Relaxed structures: Fe8Sn

Films of Fe8Sn were cut with (100) or (101) faces. Each has the bulk's composition, and bare surfaces. The in-plane lattice was held at the bulk's, and all atoms relaxed.

The (100) surface of Fe8Sn (I4/mmm), 11.3 Å film, spin-polarized, relaxed in PBEsol (doubtful):
27
Lattice="7.5232 0 0 0 3.5634 0 0 0 23.2727" pbc="T T F"
Fe 0 0 6.339
Fe 2.249 0 6.726
Fe 5.275 0 6.726
Fe 1.141 1.782 7.749
Fe 6.382 1.782 7.749
Sn 3.762 1.782 7.822
Fe 0 0 8.98
Fe 2.413 0 9.22
Fe 5.111 0 9.22
Fe 1.35 1.782 10.239
Fe 6.173 1.782 10.239
Fe 3.762 1.782 10.521
Sn 0 0 11.636
Fe 2.652 0 11.636
Fe 4.872 0 11.636
Fe 3.762 1.782 12.751
Fe 1.35 1.782 13.034
Fe 6.173 1.782 13.034
Fe 2.413 0 14.052
Fe 5.111 0 14.052
Fe 0 0 14.292
Fe 1.141 1.782 15.523
Sn 3.762 1.782 15.451
Fe 6.382 1.782 15.523
Fe 2.249 0 16.547
Fe 5.275 0 16.547
Fe 0 0 16.934

The (100) surface of Fe8Sn (I4/mmm), 11.3 Å film, spin-polarized, relaxed in r2SCAN (doubtful):
27
Lattice="7.5505 0 0 0 4.0875 0 0 0 23.2727" pbc="T T F"
Fe 0 0 6.633
Fe 2.308 0 6.842
Fe 5.242 0 6.842
Sn 3.775 2.044 7.613
Fe 1.199 2.044 7.883
Fe 6.351 2.044 7.883
Fe 0 0 8.996
Fe 2.537 0 9.203
Fe 5.014 0 9.203
Fe 1.28 2.044 10.352
Fe 3.775 2.044 10.384
Fe 6.271 2.044 10.352
Sn 0 0 11.636
Fe 2.593 0 11.636
Fe 4.958 0 11.636
Fe 1.28 2.044 12.921
Fe 3.775 2.044 12.889
Fe 6.271 2.044 12.921
Fe 2.537 0 14.07
Fe 5.014 0 14.07
Fe 0 0 14.277
Fe 1.199 2.044 15.39
Fe 6.351 2.044 15.39
Sn 3.775 2.044 15.659
Fe 2.308 0 16.431
Fe 5.242 0 16.431
Fe 0 0 16.64

The (101) surface of Fe8Sn (I4/mmm), 12.9 Å film, spin-polarized, relaxed in PBEsol:
36
Lattice="5.6102 0 0 -0.5658 5.5816 0 0 0 24.928" pbc="T T F"
Fe 2.739 2.594 6.13
Fe 1.725 0.343 6.434
Fe 4.877 3.83 6.434
Sn 4.653 0.865 6.641
Fe 0.898 2.542 7.501
Fe 2.606 4.432 7.501
Fe 0.151 4.933 8.359
Fe 2.531 1.127 8.471
Fe 4.179 2.95 8.471
Fe 0.168 1.492 9.604
Fe 1.749 3.49 9.561
Fe 3.577 5.264 9.604
Fe 1.727 0.052 10.701
Fe 5.167 3.858 10.701
Sn 3.434 1.967 10.781
Fe 5.114 0.449 11.939
Fe 1.064 2.336 11.86
Fe 2.827 4.287 11.86
Fe 0.448 4.665 12.989
Fe 2.734 0.826 13.068
Fe 4.498 2.778 13.068
Sn 2.128 3.147 14.147
Fe 0.395 1.256 14.227
Fe 3.835 5.062 14.227
Fe -0.216 3.622 15.324
Fe 1.419 5.431 15.324
Fe 3.813 1.624 15.367
Fe 1.383 2.164 16.457
Fe 3.031 3.987 16.457
Fe 5.41 0.18 16.569
Fe 2.956 0.682 17.427
Fe 4.664 2.572 17.427
Sn 0.909 4.249 18.287
Fe 0.685 1.283 18.494
Fe 3.837 4.77 18.494
Fe 2.822 2.519 18.798

The (101) surface of Fe8Sn (I4/mmm), 12.9 Å film, spin-polarized, relaxed in r2SCAN:
36
Lattice="5.7117 -0.0734 0 -0.6491 5.6752 0 0 0 24.928" pbc="T T F"
Fe 2.798 2.56 5.83
Fe 1.814 0.279 6.202
Fe 4.968 3.768 6.202
Sn 4.764 0.783 6.353
Fe 0.965 2.494 7.297
Fe 2.679 4.39 7.297
Fe 0.133 4.969 8.227
Fe 2.622 1.02 8.322
Fe 4.312 2.89 8.322
Fe 0.197 1.485 9.5
Fe 1.81 3.452 9.462
Fe 3.605 5.256 9.5
Fe 1.779 -0.004 10.656
Sn 3.513 1.914 10.712
Fe 5.246 3.833 10.656
Fe 1.087 2.357 11.832
Fe 2.827 4.282 11.832
Fe 5.204 0.385 11.915
Fe 0.392 4.735 13.013
Fe 2.769 0.838 13.096
Fe 4.509 2.763 13.096
Sn 2.083 3.206 14.216
Fe 0.35 1.287 14.272
Fe 3.817 5.124 14.272
Fe -0.313 3.709 15.428
Fe 1.341 5.539 15.428
Fe 3.785 1.668 15.466
Fe 1.284 2.23 16.606
Fe 2.973 4.1 16.606
Fe 5.463 0.151 16.701
Fe 2.917 0.73 17.631
Fe 4.631 2.626 17.631
Sn 0.832 4.337 18.575
Fe 0.627 1.352 18.726
Fe 3.781 4.841 18.726
Fe 2.798 2.56 19.098
